HfTa2NbC4 (Pmmm)

HfTa2NbC4 was derived from VTa2NbC4 (Pmmm; itself made from TaC by substitution) by replacing V by Hf.

How was it computed?
We optimised the atoms and lattice with plane-wave PBEsol, keeping the symmetry. For comparison we relaxed it with the machine-learned potential PET-OMAD-S.

Computing times, on virtual CPUs of a shared AMD EPYC server
Method | k-points | One run
PBEsol | 13×9×7 | 47 s on 1 CPU
r2SCAN | 13×9×7 | 81 s on 1 CPU
HSE06 | 11×7×6 | 44 s on 6 CPUs
HISS | 11×7×6 | 45 s on 6 CPUs
PET-OMAD-S | n/a | under 1 s on 1 CPU
PBEsol+DMFT (w2dynamics) | 12×8×6 | not given
One run is the wall time to compute the 8-atom cell from scratch, at fixed geometry with those k-points, plus any analysis of its bands, orbitals and charges, which differs between methods. DMFT's k-points and times are for primitive cells, which can have fewer atoms, and one run covers its bands and all the iterations of its loop.

The formation energy's elemental references include diamond-cubic C. The resistivity is only the part that phonons cause in a perfect, ordered crystal, by the Boltzmann equation with harmonic phonons and no thermal expansion. In tests, half of 74 compounds measured 1.1 to 2 times r2SCAN's value, or 1.2 to 2.1 times PBEsol's, in part from their defects. A quarter measured more, carbides often several times as much, and a few about a third less than was computed. Spin-orbit coupling is left out, and can matter with Hf or Ta: in tests with Ta, W, Re, Ir and Pt, leaving it out put the resistivity 4 to 36% low. The mean over directions is the inverse of the mean conductivity, and is near a polycrystal's value.

Where are the atoms?
The crystal is orthorhombic (Pmmm). Its primitive cell in extended XYZ format, in Å:
8
Lattice="3.1685 0 0 0 4.471 0 0 0 6.3435" pbc="T T T"
C 0 2.235 3.172
C 0 2.235 0
C 1.584 0 1.567
C 1.584 0 4.776
Hf 0 0 3.172
Nb 0 0 0
Ta 1.584 2.235 4.781
Ta 1.584 2.235 1.562

What does the calculation predict?
Property | Method and value
Formation energy (eV/atom) | PBEsol gives −0.769, PET-OMAD-S gives −0.781
Volume per atom (Å³) | PBEsol gives 11.23, PET-OMAD-S gives 11.23
Resistivity from phonons at 300 K (mean over directions), in μΩ cm | PBEsol gives 23.6
Bulk modulus (GPa) | PBEsol gives 314, PET-OMAD-S gives 280

It has no band gap in PBEsol. It has none in HSE06 or HISS either. Dynamical mean-field theory (PBEsol+DMFT in w2dynamics; U = 3 eV and J = 0.48 eV on Nb d) describes the paramagnet at 600 K. Such results depend on U and J. The paramagnet is a Fermi liquid. It has a mass enhancement of 1.0 and no large unscreened d moment.

What is known of its stability?
At 0 K, PBEsol finds no imaginary vibration in a supercell of 192 atoms.